Relaxed structures: Al3P2As

Films of Al3P2As with (010) faces were cut to different thicknesses. Each has the bulk's composition, and bare surfaces. Indices refer to the conventional cell of the ordered crystal (Imm2). On the cubic axes of the simpler crystal in which P and As aren't told apart, (010) is of the type {110}. The in-plane lattice was held at the bulk's, and all atoms relaxed.

The (010) surface of Al3P2As (Imm2), 5.9 Å film, relaxed in PBE (GPAW):
6
Lattice="3.9492 0 0 0 5.5831 0 0 0 17.0513" pbc="T T F"
P 1.975 4.182 6.369
Al 0 5.333 6.895
As 0 1.599 8.526
Al 1.975 3.1 8.526
Al 0 5.333 10.156
P 1.975 4.182 10.682

The (010) surface of Al3P2As (Imm2), 11.8 Å film, relaxed in PBE (GPAW):
12
Lattice="3.9492 0 0 0 5.5831 0 0 0 22.9685" pbc="T T F"
P 1.975 4.129 6.357
Al 0 5.236 6.966
Al 1.975 2.966 8.431
As 0 1.501 8.552
P 1.975 4.264 10.472
Al 0 0.05 10.584
Al 1.975 2.842 12.385
P 0 1.472 12.496
As 1.975 4.292 14.417
Al 0 0.174 14.537
Al 1.975 2.445 16.002
P 0 1.337 16.611

The (010) surface of Al3P2As (Imm2), 17.8 Å film, relaxed in PBE (GPAW):
18
Lattice="3.9492 0 0 0 5.5831 0 0 0 28.8857" pbc="T T F"
P 1.975 4.099 6.358
Al 0 5.209 6.959
Al 1.975 2.94 8.436
As 0 1.474 8.541
P 1.975 4.233 10.481
Al 0 0.02 10.566
Al 1.975 2.818 12.406
P 0 1.457 12.465
Al 0 0.117 14.443
As 1.975 4.233 14.443
P 0 1.457 16.42
Al 1.975 2.818 16.48
Al 0 0.02 18.319
P 1.975 4.233 18.405
As 0 1.474 20.345
Al 1.975 2.94 20.45
Al 0 5.209 21.927
P 1.975 4.099 22.528
